Relaxed structures: WMoS4

Biaxial strain was applied to WMoS4 in the (100) plane. Positive strain is tensile. Indices refer to the conventional cell of the ordered crystal (Cm). On the hexagonal axes of the simpler crystal in which Mo and W aren't told apart, (100) is of the type {0001}. The atoms and the rest of the lattice relaxed, so that the only stress is the imposed one.

WMoS4 (Cm), -1.2% biaxial strain in the (100) plane, relaxed in r2SCAN+D3(BJ) (VASP):
{"group": "Cm", "cell": {"a": 15.346, "b": 3.133, "c": 10.856, "beta": 126.12}, "sites": [["Mo", "2a", 0.0003, 0.5, 0.2504], ["Mo", "2a", 0.0003, 0, 0.001], ["S", "2a", 0.1267, 0.5, 0.1893], ["S", "2a", 0.1268, 0, 0.939], ["S", "2a", 0.1269, 0, 0.4391], ["S", "2a", 0.1271, 0.5, 0.6889], ["S", "2a", 0.3736, 0, 0.4776], ["S", "2a", 0.3737, 0.5, 0.2281], ["S", "2a", 0.3739, 0.5, 0.7282], ["S", "2a", 0.3739, 0, 0.9787], ["W", "2a", 0.0004, 0, 0.4996], ["W", "2a", 0.0004, 0.5, 0.7501]]}

WMoS4 (Cm), -1.2% biaxial strain in the (100) plane, relaxed in PBE+D3(BJ) (VASP):
{"group": "Cm", "cell": {"a": 15.078, "b": 3.117, "c": 10.798, "beta": 126.65}, "sites": [["Mo", "2a", 0.0003, 0, 0.001], ["Mo", "2a", 0.0004, 0.5, 0.2502], ["S", "2a", 0.1306, 0.5, 0.1925], ["S", "2a", 0.131, 0, 0.4422], ["S", "2a", 0.131, 0, 0.9429], ["S", "2a", 0.1314, 0.5, 0.6925], ["S", "2a", 0.3693, 0, 0.474], ["S", "2a", 0.3696, 0.5, 0.725], ["S", "2a", 0.3696, 0.5, 0.2244], ["S", "2a", 0.3699, 0, 0.9753], ["W", "2a", 0.0004, 0.5, 0.7503], ["W", "2a", 0.0004, 0, 0.4996]]}

WMoS4 (Cm), -2.4% biaxial strain in the (100) plane, relaxed in r2SCAN+D3(BJ) (VASP):
{"group": "Cm", "cell": {"a": 15.342, "b": 3.095, "c": 10.724, "beta": 125.6}, "sites": [["Mo", "2a", 0.0003, 0.5, 0.2503], ["Mo", "2a", 0.0003, 0, 0.001], ["S", "2a", 0.1269, 0.5, 0.1894], ["S", "2a", 0.1271, 0, 0.9393], ["S", "2a", 0.1272, 0, 0.4391], ["S", "2a", 0.1274, 0.5, 0.6891], ["S", "2a", 0.3733, 0, 0.4774], ["S", "2a", 0.3734, 0.5, 0.2279], ["S", "2a", 0.3736, 0.5, 0.7281], ["S", "2a", 0.3737, 0, 0.9785], ["W", "2a", 0.0004, 0, 0.4996], ["W", "2a", 0.0004, 0.5, 0.7502]]}

WMoS4 (Cm), -2.4% biaxial strain in the (100) plane, relaxed in PBE+D3(BJ) (VASP):
{"group": "Cm", "cell": {"a": 15.071, "b": 3.079, "c": 10.667, "beta": 126.12}, "sites": [["Mo", "2a", 0.0003, 0, 0.001], ["Mo", "2a", 0.0004, 0.5, 0.2502], ["S", "2a", 0.1309, 0.5, 0.1927], ["S", "2a", 0.1313, 0, 0.4422], ["S", "2a", 0.1313, 0, 0.9432], ["S", "2a", 0.1317, 0.5, 0.6928], ["S", "2a", 0.369, 0, 0.4738], ["S", "2a", 0.3693, 0.5, 0.7249], ["S", "2a", 0.3694, 0.5, 0.2241], ["S", "2a", 0.3696, 0, 0.9752], ["W", "2a", 0.0004, 0.5, 0.7504], ["W", "2a", 0.0004, 0, 0.4996]]}

WMoS4 (Cm), -3.6% biaxial strain in the (100) plane, relaxed in r2SCAN+D3(BJ) (VASP):
{"group": "Cm", "cell": {"a": 15.346, "b": 3.057, "c": 10.592, "beta": 125.09}, "sites": [["Mo", "2a", 0.0003, 0, 0.001], ["Mo", "2a", 0.0003, 0.5, 0.2502], ["S", "2a", 0.1272, 0.5, 0.1896], ["S", "2a", 0.1274, 0, 0.9397], ["S", "2a", 0.1274, 0, 0.4392], ["S", "2a", 0.1277, 0.5, 0.6894], ["S", "2a", 0.373, 0, 0.4772], ["S", "2a", 0.3732, 0.5, 0.2275], ["S", "2a", 0.3733, 0.5, 0.728], ["S", "2a", 0.3734, 0, 0.9783], ["W", "2a", 0.0004, 0, 0.4996], ["W", "2a", 0.0004, 0.5, 0.7503]]}

WMoS4 (Cm), -3.6% biaxial strain in the (100) plane, relaxed in PBE+D3(BJ) (VASP):
{"group": "Cm", "cell": {"a": 15.07, "b": 3.041, "c": 10.536, "beta": 125.61}, "sites": [["Mo", "2a", 0.0003, 0, 0.001], ["Mo", "2a", 0.0004, 0.5, 0.2501], ["S", "2a", 0.1312, 0.5, 0.1929], ["S", "2a", 0.1316, 0, 0.4423], ["S", "2a", 0.1317, 0, 0.9436], ["S", "2a", 0.1321, 0.5, 0.6931], ["S", "2a", 0.3686, 0, 0.4735], ["S", "2a", 0.3689, 0.5, 0.7247], ["S", "2a", 0.369, 0.5, 0.2237], ["S", "2a", 0.3693, 0, 0.9749], ["W", "2a", 0.0004, 0.5, 0.7504], ["W", "2a", 0.0004, 0, 0.4996]]}

WMoS4 (Cm), -3.6% biaxial strain in the (100) plane, other dimensions held, relaxed in r2SCAN+D3(BJ) (VASP):
{"group": "Cm", "cell": {"a": 15.155, "b": 3.057, "c": 10.592, "beta": 125.62}, "sites": [["Mo", "2a", 0.0003, 0, 0.001], ["Mo", "2a", 0.0004, 0.5, 0.2502], ["S", "2a", 0.1294, 0.5, 0.1915], ["S", "2a", 0.1296, 0, 0.9417], ["S", "2a", 0.1297, 0, 0.4411], ["S", "2a", 0.1299, 0.5, 0.6913], ["S", "2a", 0.3707, 0, 0.4753], ["S", "2a", 0.371, 0.5, 0.2256], ["S", "2a", 0.371, 0.5, 0.7261], ["S", "2a", 0.3712, 0, 0.9763], ["W", "2a", 0.0004, 0.5, 0.7503], ["W", "2a", 0.0004, 0, 0.4997]]}

WMoS4 (Cm), -3.6% biaxial strain in the (100) plane, other dimensions held, relaxed in PBE+D3(BJ) (VASP):
{"group": "Cm", "cell": {"a": 14.888, "b": 3.041, "c": 10.536, "beta": 126.15}, "sites": [["Mo", "2a", 0.0003, 0, 0.001], ["Mo", "2a", 0.0004, 0.5, 0.2501], ["S", "2a", 0.1335, 0.5, 0.1948], ["S", "2a", 0.1339, 0, 0.4443], ["S", "2a", 0.1339, 0, 0.9456], ["S", "2a", 0.1343, 0.5, 0.6951], ["S", "2a", 0.3663, 0, 0.4715], ["S", "2a", 0.3666, 0.5, 0.7227], ["S", "2a", 0.3668, 0.5, 0.2218], ["S", "2a", 0.3671, 0, 0.9729], ["W", "2a", 0.0004, 0.5, 0.7504], ["W", "2a", 0.0004, 0, 0.4996]]}
